ScCdPt2In2 (P-4m2)

ScCdPt2In2 was modelled from MgPtIn (F-43m) by replacing 50% of the Mg by Cd in an ordered pattern, then replacing Mg by Sc.

How was it computed?
The geometry is from r2SCAN (500 eV cutoff) under symmetry constraints. Values from PBEsol and the machine-learned potential PET-OMAD-S follow a separate relaxation.

Computing times, on virtual CPUs of a shared Intel Xeon server
Method | k-points | One run
r2SCAN | 8×8×6 | 3.9 min on 1 CPU
PBEsol | 8×8×6 | 2.8 min on 1 CPU
r2SCAN+SOC | 8×8×6 | 2.5 min on 4 CPUs
PET-OMAD-S | n/a | under 1 s on 1 CPU
One run is the wall time to compute the 6-atom cell from scratch, at fixed geometry with those k-points, plus any analysis of its bands, orbitals and charges, which differs between methods.

The density of states is a broadened average over interpolated bands, and can be 20% or more from the value at the Fermi level itself.

Where are the atoms?
The crystal is tetragonal (P-4m2). Its primitive cell in extended XYZ format, in Å:
6
Lattice="-4.532 0 0 0 -4.532 0 0 0 6.3808" pbc="T T T"
Cd 0 0 0
Sc -2.266 -2.266 3.19
In 0 0 3.19
In -2.266 -2.266 0
Pt 0 -2.266 4.733
Pt -2.266 0 1.647

What does the calculation predict?
Property | r2SCAN | PBEsol | PET-OMAD-S
Formation energy (eV/atom) | −0.711 | −0.582 | −0.587
Volume per atom (Å³) | 21.84 | 21.40 | 21.47
Bulk modulus (GPa) | n/a | 104 | 97
Density of states at E_F (states/eV per atom) | 0.64 | 0.67 | n/a
Shear modulus (GPa) | n/a | 17 | 18
Debye temperature from elasticity (K) | n/a | 157 | 162
Highest phonon at Γ (cm⁻¹) | 222 | 222 | 222

It has no band gap in r2SCAN.

What is known of its stability?
At 0 K, r2SCAN finds no imaginary vibration at the zone centre.